Relaxed structures: Hf2CN

In Hf2CN, one N atom in 8 was replaced by H, O or Cl. All runs used one cell of 32 atoms, in which the atoms and the lattice relaxed.

H substituting for N in Hf2CN (P4/mmm), 1 in 8, relaxed in PBE (VASP):
{"group": "I4/mmm", "cell": {"a": 9.198, "c": 9.17}, "sites": [["C", "16n", 0, 0.2493, 0.2509], ["H", "2b", 0, 0, 0.5], ["Hf", "4d", 0, 0.5, 0.25], ["Hf", "4e", 0, 0, 0.2398], ["Hf", "8f", 0.25, 0.25, 0.25], ["Hf", "8i", 0, 0.2518, 0], ["Hf", "8j", 0, 0.2597, 0.5], ["N", "2a", 0, 0, 0], ["N", "4c", 0, 0.5, 0], ["N", "8h", 0.2494, 0.2494, 0]]}

H substituting for N in Hf2CN (P4/mmm), 1 in 8, relaxed in r2SCAN (VASP):
{"group": "I4/mmm", "cell": {"a": 9.162, "c": 9.13}, "sites": [["C", "16n", 0, 0.2494, 0.2508], ["H", "2b", 0, 0, 0.5], ["Hf", "4d", 0, 0.5, 0.25], ["Hf", "4e", 0, 0, 0.2401], ["Hf", "8f", 0.25, 0.25, 0.25], ["Hf", "8i", 0, 0.2518, 0], ["Hf", "8j", 0, 0.2593, 0.5], ["N", "2a", 0, 0, 0], ["N", "4c", 0, 0.5, 0], ["N", "8h", 0.2491, 0.2491, 0]]}

O substituting for N in Hf2CN (P4/mmm), 1 in 8, relaxed in PBE (VASP):
{"group": "I4/mmm", "cell": {"a": 9.191, "c": 9.171}, "sites": [["C", "16n", 0, 0.2487, 0.2512], ["Hf", "4d", 0, 0.5, 0.25], ["Hf", "4e", 0, 0, 0.243], ["Hf", "8f", 0.25, 0.25, 0.25], ["Hf", "8i", 0, 0.2517, 0], ["Hf", "8j", 0, 0.2582, 0.5], ["N", "2a", 0, 0, 0], ["N", "4c", 0, 0.5, 0], ["N", "8h", 0.2492, 0.2492, 0.5], ["O", "2b", 0, 0, 0.5]]}

O substituting for N in Hf2CN (P4/mmm), 1 in 8, relaxed in r2SCAN (VASP):
{"group": "I4/mmm", "cell": {"a": 9.153, "c": 9.132}, "sites": [["C", "16n", 0, 0.2486, 0.2512], ["Hf", "4d", 0, 0.5, 0.25], ["Hf", "4e", 0, 0, 0.243], ["Hf", "8f", 0.25, 0.25, 0.25], ["Hf", "8i", 0, 0.252, 0], ["Hf", "8j", 0, 0.2583, 0.5], ["N", "2a", 0, 0, 0], ["N", "4c", 0, 0.5, 0], ["N", "8h", 0.2492, 0.2492, 0.5], ["O", "2b", 0, 0, 0.5]]}

Cl substituting for N in Hf2CN (P4/mmm), 1 in 8, relaxed in PBE (VASP):
{"group": "I4/mmm", "cell": {"a": 9.281, "c": 9.256}, "sites": [["C", "16n", 0, 0.2483, 0.2509], ["Cl", "2b", 0, 0, 0.5], ["Hf", "4d", 0, 0.5, 0.25], ["Hf", "4e", 0, 0, 0.2279], ["Hf", "8f", 0.25, 0.25, 0.25], ["Hf", "8i", 0, 0.2542, 0], ["Hf", "8j", 0, 0.2722, 0.5], ["N", "2a", 0, 0, 0], ["N", "4c", 0, 0.5, 0], ["N", "8h", 0.2494, 0.2494, 0.5]]}

Cl substituting for N in Hf2CN (P4/mmm), 1 in 8, relaxed in r2SCAN (VASP):
{"group": "I4/mmm", "cell": {"a": 9.244, "c": 9.217}, "sites": [["C", "16n", 0, 0.2481, 0.2507], ["Cl", "2b", 0, 0, 0.5], ["Hf", "4d", 0, 0.5, 0.25], ["Hf", "4e", 0, 0, 0.2277], ["Hf", "8f", 0.25, 0.25, 0.25], ["Hf", "8i", 0, 0.2547, 0], ["Hf", "8j", 0, 0.2725, 0.5], ["N", "2a", 0, 0, 0], ["N", "4c", 0, 0.5, 0], ["N", "8h", 0.2495, 0.2495, 0.5]]}
